Relaxed structures: In4Ga3Sb7

In In4Ga3Sb7, every Sb atom was replaced by N, P or As. Each began in the structure of In4Ga3Sb7, and the atoms and the lattice relaxed within its symmetry.

In4Ga3Sb7 (R3m), relaxed in PBE (VASP):
{"group": "R3m", "cell": {"a": 4.575, "c": 78.241}, "sites": [["Ga", "3a", 0, 0, 0.143], ["Ga", "3a", 0, 0, 0.2873], ["Ga", "3a", 0, 0, 0.9988], ["In", "3a", 0, 0, 0.4287], ["In", "3a", 0, 0, 0.5731], ["In", "3a", 0, 0, 0.7124], ["In", "3a", 0, 0, 0.8567], ["Sb", "3a", 0, 0, 0.1085], ["Sb", "3a", 0, 0, 0.2528], ["Sb", "3a", 0, 0, 0.3922], ["Sb", "3a", 0, 0, 0.5365], ["Sb", "3a", 0, 0, 0.6758], ["Sb", "3a", 0, 0, 0.82], ["Sb", "3a", 0, 0, 0.9642]]}

In4Ga3As7 (R3m), relaxed in PBE (VASP):
{"group": "R3m", "cell": {"a": 4.247, "c": 72.963}, "sites": [["As", "3a", 0, 0, 0.0357], ["As", "3a", 0, 0, 0.18], ["As", "3a", 0, 0, 0.3243], ["As", "3a", 0, 0, 0.4634], ["As", "3a", 0, 0, 0.6077], ["As", "3a", 0, 0, 0.747], ["As", "3a", 0, 0, 0.8913], ["Ga", "3a", 0, 0, 0.0015], ["Ga", "3a", 0, 0, 0.7129], ["Ga", "3a", 0, 0, 0.8572], ["In", "3a", 0, 0, 0.1433], ["In", "3a", 0, 0, 0.2876], ["In", "3a", 0, 0, 0.4268], ["In", "3a", 0, 0, 0.5712]]}

In4Ga3As7 (R3m), held on the lattice of In4Ga3Sb7, relaxed in PBE (VASP):
{"group": "R3m", "cell": {"a": 4.575, "c": 78.241}, "sites": [["As", "3a", 0, 0, 0.1084], ["As", "3a", 0, 0, 0.2526], ["As", "3a", 0, 0, 0.3923], ["As", "3a", 0, 0, 0.5364], ["As", "3a", 0, 0, 0.6761], ["As", "3a", 0, 0, 0.8202], ["As", "3a", 0, 0, 0.9643], ["Ga", "3a", 0, 0, 0.1425], ["Ga", "3a", 0, 0, 0.2866], ["Ga", "3a", 0, 0, 0.9984], ["In", "3a", 0, 0, 0.4291], ["In", "3a", 0, 0, 0.5732], ["In", "3a", 0, 0, 0.7129], ["In", "3a", 0, 0, 0.857]]}
